Relaxed structures: InGa4Al2Sb7

Biaxial strain was applied to InGa4Al2Sb7 in the (0001) plane. Positive strain is tensile. Indices refer to the conventional cell of the ordered crystal (R3m). The atoms and the rest of the lattice relaxed, so that the only stress is the imposed one.

InGa4Al2Sb7 (R3m), -1.5% biaxial strain in the (0001) plane, relaxed in r2SCAN (VASP):
{"group": "R3m", "cell": {"a": 4.326, "c": 75.872}, "sites": [["Al", "3a", 0, 0, 0.5704], ["Al", "3a", 0, 0, 0.8564], ["Ga", "3a", 0, 0, 0.1427], ["Ga", "3a", 0, 0, 0.2841], ["Ga", "3a", 0, 0, 0.4294], ["Ga", "3a", 0, 0, 0.7161], ["In", "3a", 0, 0, 0.9996], ["Sb", "3a", 0, 0, 0.1078], ["Sb", "3a", 0, 0, 0.249], ["Sb", "3a", 0, 0, 0.3944], ["Sb", "3a", 0, 0, 0.5351], ["Sb", "3a", 0, 0, 0.6812], ["Sb", "3a", 0, 0, 0.8212], ["Sb", "3a", 0, 0, 0.9625]]}

InGa4Al2Sb7 (R3m), -1.5% biaxial strain in the (0001) plane, relaxed in PBEsol (VASP):
{"group": "R3m", "cell": {"a": 4.312, "c": 75.614}, "sites": [["Al", "3a", 0, 0, 0.1436], ["Al", "3a", 0, 0, 0.4296], ["Ga", "3a", 0, 0, 0.2839], ["Ga", "3a", 0, 0, 0.5706], ["Ga", "3a", 0, 0, 0.7158], ["Ga", "3a", 0, 0, 0.8573], ["In", "3a", 0, 0, 0.0004], ["Sb", "3a", 0, 0, 0.0375], ["Sb", "3a", 0, 0, 0.1789], ["Sb", "3a", 0, 0, 0.3188], ["Sb", "3a", 0, 0, 0.4649], ["Sb", "3a", 0, 0, 0.6056], ["Sb", "3a", 0, 0, 0.7509], ["Sb", "3a", 0, 0, 0.8923]]}

InGa4Al2Sb7 (R3m), -3% biaxial strain in the (0001) plane, relaxed in r2SCAN (VASP):
{"group": "R3m", "cell": {"a": 4.26, "c": 76.447}, "sites": [["Al", "3a", 0, 0, 0.1438], ["Al", "3a", 0, 0, 0.4298], ["Ga", "3a", 0, 0, 0.284], ["Ga", "3a", 0, 0, 0.5707], ["Ga", "3a", 0, 0, 0.7161], ["Ga", "3a", 0, 0, 0.8574], ["In", "3a", 0, 0, 0.0006], ["Sb", "3a", 0, 0, 0.0374], ["Sb", "3a", 0, 0, 0.1787], ["Sb", "3a", 0, 0, 0.3185], ["Sb", "3a", 0, 0, 0.4647], ["Sb", "3a", 0, 0, 0.6054], ["Sb", "3a", 0, 0, 0.7508], ["Sb", "3a", 0, 0, 0.8921]]}

InGa4Al2Sb7 (R3m), -3% biaxial strain in the (0001) plane, relaxed in PBEsol (VASP):
{"group": "R3m", "cell": {"a": 4.247, "c": 76.253}, "sites": [["Al", "3a", 0, 0, 0.5703], ["Al", "3a", 0, 0, 0.8562], ["Ga", "3a", 0, 0, 0.1425], ["Ga", "3a", 0, 0, 0.284], ["Ga", "3a", 0, 0, 0.4292], ["Ga", "3a", 0, 0, 0.716], ["In", "3a", 0, 0, 0.9994], ["Sb", "3a", 0, 0, 0.1079], ["Sb", "3a", 0, 0, 0.2493], ["Sb", "3a", 0, 0, 0.3946], ["Sb", "3a", 0, 0, 0.5353], ["Sb", "3a", 0, 0, 0.6815], ["Sb", "3a", 0, 0, 0.8212], ["Sb", "3a", 0, 0, 0.9627]]}

InGa4Al2Sb7 (R3m), -4.5% biaxial strain in the (0001) plane, relaxed in r2SCAN (VASP):
{"group": "R3m", "cell": {"a": 4.194, "c": 77.081}, "sites": [["Al", "3a", 0, 0, 0.144], ["Al", "3a", 0, 0, 0.4299], ["Ga", "3a", 0, 0, 0.2842], ["Ga", "3a", 0, 0, 0.5709], ["Ga", "3a", 0, 0, 0.7162], ["Ga", "3a", 0, 0, 0.8577], ["In", "3a", 0, 0, 0.0008], ["Sb", "3a", 0, 0, 0.0372], ["Sb", "3a", 0, 0, 0.1786], ["Sb", "3a", 0, 0, 0.3183], ["Sb", "3a", 0, 0, 0.4645], ["Sb", "3a", 0, 0, 0.6053], ["Sb", "3a", 0, 0, 0.7505], ["Sb", "3a", 0, 0, 0.892]]}

InGa4Al2Sb7 (R3m), -4.5% biaxial strain in the (0001) plane, relaxed in PBEsol (VASP):
{"group": "R3m", "cell": {"a": 4.181, "c": 77.033}, "sites": [["Al", "3a", 0, 0, 0.57], ["Al", "3a", 0, 0, 0.856], ["Ga", "3a", 0, 0, 0.1423], ["Ga", "3a", 0, 0, 0.2837], ["Ga", "3a", 0, 0, 0.4291], ["Ga", "3a", 0, 0, 0.7159], ["In", "3a", 0, 0, 0.999], ["Sb", "3a", 0, 0, 0.1081], ["Sb", "3a", 0, 0, 0.2495], ["Sb", "3a", 0, 0, 0.3949], ["Sb", "3a", 0, 0, 0.5355], ["Sb", "3a", 0, 0, 0.6818], ["Sb", "3a", 0, 0, 0.8214], ["Sb", "3a", 0, 0, 0.9628]]}

InGa4Al2Sb7 (R3m), -4.5% biaxial strain in the (0001) plane, other dimensions held, relaxed in r2SCAN (VASP):
{"group": "R3m", "cell": {"a": 4.194, "c": 75.298}, "sites": [["Al", "3a", 0, 0, 0.1438], ["Al", "3a", 0, 0, 0.4298], ["Ga", "3a", 0, 0, 0.284], ["Ga", "3a", 0, 0, 0.5708], ["Ga", "3a", 0, 0, 0.7161], ["Ga", "3a", 0, 0, 0.8575], ["In", "3a", 0, 0, 0.0007], ["Sb", "3a", 0, 0, 0.0374], ["Sb", "3a", 0, 0, 0.1787], ["Sb", "3a", 0, 0, 0.3184], ["Sb", "3a", 0, 0, 0.4647], ["Sb", "3a", 0, 0, 0.6054], ["Sb", "3a", 0, 0, 0.7507], ["Sb", "3a", 0, 0, 0.8921]]}

InGa4Al2Sb7 (R3m), -4.5% biaxial strain in the (0001) plane, other dimensions held, relaxed in PBEsol (VASP):
{"group": "R3m", "cell": {"a": 4.181, "c": 75.004}, "sites": [["Al", "3a", 0, 0, 0.5702], ["Al", "3a", 0, 0, 0.8561], ["Ga", "3a", 0, 0, 0.1424], ["Ga", "3a", 0, 0, 0.284], ["Ga", "3a", 0, 0, 0.4292], ["Ga", "3a", 0, 0, 0.716], ["In", "3a", 0, 0, 0.9993], ["Sb", "3a", 0, 0, 0.1079], ["Sb", "3a", 0, 0, 0.2494], ["Sb", "3a", 0, 0, 0.3946], ["Sb", "3a", 0, 0, 0.5353], ["Sb", "3a", 0, 0, 0.6816], ["Sb", "3a", 0, 0, 0.8212], ["Sb", "3a", 0, 0, 0.9627]]}
